ScNbTe4 (P-6m2)

The starting structure is that of WSe2 (P6_3/mmc), with Se replaced by Te and W replaced by equal parts of Sc and Nb in one ordered arrangement.

Method
The geometry is from PBE+D3(BJ) (our DFT code, 420 eV cutoff) under symmetry constraints. Single-point runs followed with r2SCAN+SOC (our DFT code).

Computing times, on virtual CPUs of a shared Intel Xeon (Granite Rapids) server
Method | k-points | One run
PBE+D3(BJ) (our DFT code) | 11×11×3 | 70 s on 1 CPU
r2SCAN+SOC (our DFT code) | 11×11×3 | 4.7 min on 2 CPUs
One run is the wall time to compute the 6-atom cell from scratch, at fixed geometry with those k-points, plus any analysis of its bands, orbitals and charges, which differs between methods.

The density of states is a broadened average over interpolated bands, and can be 20% or more from the value at the Fermi level itself.

Structure
The crystal is hexagonal (P-6m2). Its primitive cell in JSON:
{"lattice_angstrom": [[3.6543, 0.0, 0.0], [-1.8272, 3.1648, 0.0], [0.0, 0.0, 14.0094]], "species": ["Sc", "Nb", "Te", "Te", "Te", "Te"], "fractional": [[0.6667, 0.3333, 0.5], [0.3333, 0.6667, 0.0], [0.3333, 0.6667, 0.6429], [0.6667, 0.3333, 0.1311], [0.3333, 0.6667, 0.3571], [0.6667, 0.3333, 0.8689]]}

Properties
Property | Method and value
Formation energy (eV/atom) | PBE+D3(BJ) gives −0.585
Volume per atom (Å³) | PBE+D3(BJ) gives 27.00
Density of states at E_F (states/eV per atom) | PBE+D3(BJ) gives 1.00, r2SCAN+SOC gives 0.90
Highest phonon at Γ (cm⁻¹) | PBE+D3(BJ) gives 240

It has no band gap in PBE+D3(BJ), and the states at the Fermi level are mainly Te p and Nb d. Local-orbital vdW-DF in the program SIESTA disagrees on the volume per atom, giving 32.65 Å³.

Stability
At 0 K, PBE+D3(BJ) finds almost no stiffness against one strain, though PBE+D3(BJ) in the program VASP finds no imaginary vibration at the zone centre.